Trigonal Ga7N6Sb from first principles

This crystal was built from Ga7P6Sb (R3m; itself made from GaP by substitution) by replacing P by N.

Structure relaxed by r2SCAN in the program VASP. Relaxed separately: PBEsol (VASP) and the machine-learned potential PET-OMat-S.

Computing times, on virtual CPUs of a shared Intel Xeon server
Method | k-points | One run
r2SCAN (VASP) | 10×10×10 | 3.3 min on 16 CPUs
PBEsol (VASP) | 10×10×10 | 3.2 min on 8 CPUs
HSE06 (VASP) | 5×5×5 | 2.3 h on 16 CPUs
PET-OMat-S | n/a | under 1 s on 1 CPU
One run is the wall time to compute the 14-atom cell from scratch, at fixed geometry with those k-points, plus any analysis of its bands, orbitals and charges, which differs between methods.

An atom moved by 1.2 Å as the cell relaxed, so its bonds may not be those that it was built with. A machine-learned potential finds that this structure, once disturbed, distorts and gains at least 5 meV per atom. The density of states is a broadened average over interpolated bands, and can be 20% or more from the value at the Fermi level itself.

The crystal is trigonal (R3m). Its primitive cell in POSCAR format:
Ga7N6Sb
1.0
-1.5889 2.7521 0
1.5889 2.7521 0
-1.5889 -0.9174 -21.8757
N Ga Sb
6 7 1
Direct
0.9442 0.1116 0.1673
0.238 0.524 0.286
0.5317 0.9367 0.405
0.8253 0.3494 0.5241
0.1189 0.7622 0.6432
0.4126 0.1749 0.7623
0.9746 0.0509 0.0763
0.2677 0.4645 0.1968
0.5614 0.8773 0.3159
0.855 0.29 0.435
0.1486 0.7027 0.5541
0.4422 0.1155 0.6733
0.7355 0.529 0.7935
0.6943 0.6114 0.9171

Formation energy (eV/atom): r2SCAN gives −0.494, PBEsol gives −0.461, PET-OMat-S gives −0.373
Volume per atom (Å³): r2SCAN gives 13.67, PBEsol gives 13.37, PET-OMat-S gives 14.69
Density of states within 0.4 eV of E_F (states/eV per atom): r2SCAN gives 0.08, PBEsol gives 0.09

It has no band gap in r2SCAN.

At 0 K, PET-OMat-S finds almost no stiffness against one strain.